Relaxed structures: AlPO4

Films of AlPO4 with (110) faces were cut to different thicknesses. Each has the bulk's composition, and bare surfaces. Indices refer to the conventional cell of the ordered crystal (C2221). The in-plane lattice was held at the bulk's, and all atoms relaxed.

The (110) surface of AlPO4 (C2221), 5.1 Å film, relaxed in r2SCAN (VASP) (doubtful):
12
Lattice="6.9976 0 0 0 5.0247 0 0 0 16.8907" pbc="T T F"
O 2.944 0.677 7.338
O 0.412 1.133 7.321
O 2.134 3.004 7.401
O 5.074 3.608 7.542
P 1.802 1.577 7.815
Al 3.379 4.112 7.847
Al 6.878 0.92 9.044
P 5.301 3.456 9.076
O 1.575 1.424 9.349
O 5.633 2.029 9.49
O 3.911 3.9 9.57
O 6.443 4.356 9.552

The (110) surface of AlPO4 (C2221), 5.1 Å film, relaxed in PBEsol (Quantum ESPRESSO):
12
Lattice="7.0772 0 0 0 5.0684 0 0 0 16.8907" pbc="T T F"
O 2.97 0.656 7.333
O 0.421 1.146 7.302
O 2.172 3.006 7.392
O 5.124 3.656 7.532
P 1.825 1.57 7.815
Al 3.411 4.129 7.861
Al 6.95 0.947 9.03
P 5.364 3.506 9.075
O 1.586 1.421 9.359
O 5.711 2.07 9.498
O 3.959 3.93 9.589
O 6.509 4.42 9.558

The (110) surface of AlPO4 (C2221), 10.2 Å film, relaxed in r2SCAN (VASP) (doubtful):
24
Lattice="6.9976 0 0 0 5.0247 0 0 0 21.9773" pbc="T T F"
O 2.81 0.593 7.642
O 2.115 2.951 7.865
O 0.295 1.186 8.014
O 4.981 3.554 8.027
P 1.749 1.523 8.256
Al 3.319 4.099 8.271
P 5.351 3.44 9.517
O 1.802 1.335 9.797
O 6.503 4.332 9.898
Al 0.031 0.972 9.953
O 5.608 2.025 9.981
O 3.923 3.957 10.076
O 0.424 1.084 11.901
O 2.109 3.016 11.996
Al 3.53 4.068 12.024
O 3.005 0.709 12.08
O 5.3 3.706 12.18
P 1.852 1.601 12.46
Al 6.818 0.942 13.706
P 5.248 3.518 13.721
O 1.483 1.486 13.95
O 3.794 3.855 13.963
O 5.614 2.09 14.113
O 6.309 4.447 14.335

The (110) surface of AlPO4 (C2221), 10.2 Å film, relaxed in PBEsol (Quantum ESPRESSO):
24
Lattice="7.0772 0 0 0 5.0684 0 0 0 21.9773" pbc="T T F"
O 2.844 0.589 7.632
O 2.152 2.969 7.836
O 0.311 1.202 7.994
O 5.029 3.622 8.015
P 1.778 1.533 8.249
Al 3.348 4.129 8.281
P 5.406 3.498 9.516
O 1.82 1.357 9.803
Al 0.032 1.008 9.926
O 6.564 4.402 9.903
O 5.682 2.067 9.965
O 3.958 3.985 10.088
O 0.419 1.1 11.889
O 2.143 3.017 12.012
O 3.025 0.682 12.074
Al 3.57 4.077 12.051
O 5.359 3.728 12.174
P 1.868 1.587 12.462
Al 6.887 0.955 13.696
P 5.317 3.551 13.728
O 1.491 1.462 13.963
O 3.849 3.882 13.983
O 5.69 2.115 14.142
O 6.383 4.496 14.345
